Relaxed structures: Zr2NbMoS8

One point defect at a time was put into Zr2NbMoS8: S vacancy (site 1 of 4); S vacancy (site 4 of 4). The perfect cell has 24 atoms. Its lattice was held, and the atoms relaxed.

Zr2NbMoS8 (Imm2), relaxed in r2SCAN+rVV10:
{"group": "Imm2", "cell": {"a": 3.415, "b": 24.627, "c": 5.916}, "sites": [["Mo", "2b", 0, 0.5, 0.6653], ["Nb", "2a", 0, 0, 0.6732], ["S", "4d", 0, 0.0601, 0.3291], ["S", "4d", 0, 0.1833, 0.6563], ["S", "4d", 0, 0.3136, 0.6733], ["S", "4d", 0, 0.4386, 0.3407], ["Zr", "4d", 0, 0.2553, 0.3314]]}

A neutral S vacancy (site 1 of 4) in Zr2NbMoS8 (Imm2), 24-atom cell, relaxed in r2SCAN+rVV10:
23
Lattice="-3.4154 0 -5.9158 -3.4154 0 5.9158 -1.7077 12.3133 -2.9579" pbc="T T T"
S -5.124 10.749 -6.958
S -5.138 7.767 -4.969
S -5.108 4.556 -4.916
Nb -5.124 12.251 -4.93
S -3.417 1.479 -3.952
Zr -3.413 6.257 -3.956
S -6.87 10.732 -3.886
S -3.379 10.733 -3.887
S -6.831 4.497 -2.011
S -3.412 4.527 -2.024
S -6.826 7.711 -1.961
Mo -6.96 12.292 -2.033
Mo -3.289 12.291 -2.033
S -3.419 7.738 -1.942
Zr -5.122 6.071 -0.999
Zr -1.706 6.071 -0.999
S -5.124 11.352 -0.996
S -5.098 1.507 -0.94
S -1.736 1.507 -0.94
S -5.107 7.766 0.941
S -5.135 4.553 1.001
Nb -5.124 12.309 1.153
Zr -3.415 6.162 1.959

A neutral S vacancy (site 1 of 4) in Zr2NbMoS8 (Imm2), 24-atom cell, relaxed in rVV10:
23
Lattice="-3.4545 0 -5.9798 -3.4545 0 5.9798 -1.7273 12.2445 -2.9899" pbc="T T T"
S -5.182 10.664 -7.022
S -5.159 4.526 -4.957
S -5.208 7.766 -5.048
Nb -5.184 12.185 -4.973
S -3.457 1.502 -3.985
Zr -3.452 6.315 -4.006
S -6.948 10.65 -3.923
S -3.418 10.651 -3.925
S -6.913 4.418 -2.061
S -3.447 4.468 -2.081
S -6.9 7.663 -1.97
Mo -7.038 12.227 -2.046
Mo -3.328 12.226 -2.046
S -3.462 7.707 -1.938
Zr -5.181 5.963 -1.017
Zr -1.725 5.984 -1.018
S -5.183 11.269 -0.998
S -5.156 1.529 -0.943
S -1.756 1.529 -0.942
S -5.154 7.76 0.919
S -5.2 4.516 1.029
Zr -3.454 6.156 1.974
Nb -3.456 0.002 4.159

A neutral S vacancy (site 4 of 4) in Zr2NbMoS8 (Imm2), 24-atom cell, relaxed in r2SCAN+rVV10:
23
Lattice="-3.4154 0 -5.9158 -3.4154 0 5.9158 -1.7077 12.3133 -2.9579" pbc="T T T"
S -5.094 10.754 -6.919
Nb -5 12.299 -5.017
S -5.128 4.556 -4.893
S -5.121 7.767 -4.947
S -3.414 1.488 -4.002
S -3.414 10.735 -3.958
Zr -3.416 6.195 -3.935
S -6.83 11.277 -3.933
S -6.829 4.519 -1.988
S -3.419 4.511 -1.984
Mo -3.415 12.261 -1.971
S -6.832 7.733 -1.936
S -3.416 7.722 -1.939
Mo -6.83 12.284 -1.843
Zr -5.124 6.069 -0.976
Zr -1.709 6.074 -0.976
S -5.151 10.754 -1.004
S -1.707 1.51 -0.948
Nb -5.245 12.3 0.898
S -5.12 4.555 1.022
S -5.126 7.768 0.97
S -3.415 1.488 1.914
Zr -3.416 6.231 1.981

A neutral S vacancy (site 4 of 4) in Zr2NbMoS8 (Imm2), 24-atom cell, relaxed in rVV10:
23
Lattice="-3.4545 0 -5.9798 -3.4545 0 5.9798 -1.7273 12.2445 -2.9899" pbc="T T T"
S -5.157 10.67 -6.99
Nb -5.063 12.236 -5.063
S -5.175 7.77 -5.028
S -5.185 4.528 -4.927
S -3.458 1.512 -4.039
Zr -3.452 6.221 -3.983
S -3.457 10.653 -3.999
S -6.912 11.2 -3.973
S -6.907 4.447 -2.036
S -3.451 4.436 -2.032
Mo -3.457 12.194 -1.989
S -6.904 7.694 -1.936
S -3.455 7.679 -1.941
Mo -6.912 12.222 -1.861
S -1.73 1.532 -0.953
Zr -5.179 5.95 -0.991
Zr -1.725 5.98 -0.992
S -5.212 10.67 -1.01
Nb -5.306 12.236 0.916
S -5.184 7.764 0.95
S -5.174 4.519 1.057
S -3.457 1.512 1.941
Zr -3.451 6.271 1.997
